Relaxed structures: LaB6

In LaB6, one B atom in 24 was replaced by C, N or Al. All runs used one cell of 28 atoms, in which the atoms and the lattice relaxed.

C substituting for B in LaB6 (Pm-3m), 1 in 24, relaxed in PBEsol (Quantum ESPRESSO):
{"group": "I4mm", "cell": {"a": 8.265, "c": 8.157}, "sites": [["B", "2a", 0, 0, 0.162], ["B", "2a", 0, 0, 0.6521], ["B", "2a", 0, 0, 0.8549], ["B", "4b", 0, 0.5, 0.1473], ["B", "4b", 0, 0.5, 0.3467], ["B", "8d", 0, 0.1499, 0.4981], ["B", "8d", 0, 0.1505, 0.0064], ["B", "8d", 0, 0.3493, 0.4957], ["B", "8d", 0, 0.3495, 0.9984], ["C", "2a", 0, 0, 0.3552], ["La", "8c", 0.246, 0.246, 0.7483]]}

N substituting for B in LaB6 (Pm-3m), 1 in 24, relaxed in PBEsol (Quantum ESPRESSO):
{"group": "I4mm", "cell": {"a": 8.29, "c": 8.104}, "sites": [["B", "2a", 0, 0, 0.1655], ["B", "2a", 0, 0, 0.6529], ["B", "2a", 0, 0, 0.8576], ["B", "4b", 0, 0.5, 0.1456], ["B", "4b", 0, 0.5, 0.3454], ["B", "8d", 0, 0.1509, 0.0093], ["B", "8d", 0, 0.1513, 0.5011], ["B", "8d", 0, 0.349, 0.4936], ["B", "8d", 0, 0.3494, 0.9977], ["La", "8c", 0.2406, 0.2406, 0.7457], ["N", "2a", 0, 0, 0.3526]]}

Al substituting for B in LaB6 (Pm-3m), 1 in 24, relaxed in PBEsol (Quantum ESPRESSO):
{"group": "I4mm", "cell": {"a": 8.333, "c": 8.578}, "sites": [["Al", "2a", 0, 0, 0.1656], ["B", "2a", 0, 0, 0.3837], ["B", "2a", 0, 0, 0.6581], ["B", "2a", 0, 0, 0.8481], ["B", "4b", 0, 0.5, 0.1456], ["B", "4b", 0, 0.5, 0.346], ["B", "8d", 0, 0.1514, 0.5145], ["B", "8d", 0, 0.1546, 0.9828], ["B", "8d", 0, 0.3504, 0.4996], ["B", "8d", 0, 0.3516, 0.9921], ["La", "8c", 0.2427, 0.2427, 0.7514]]}
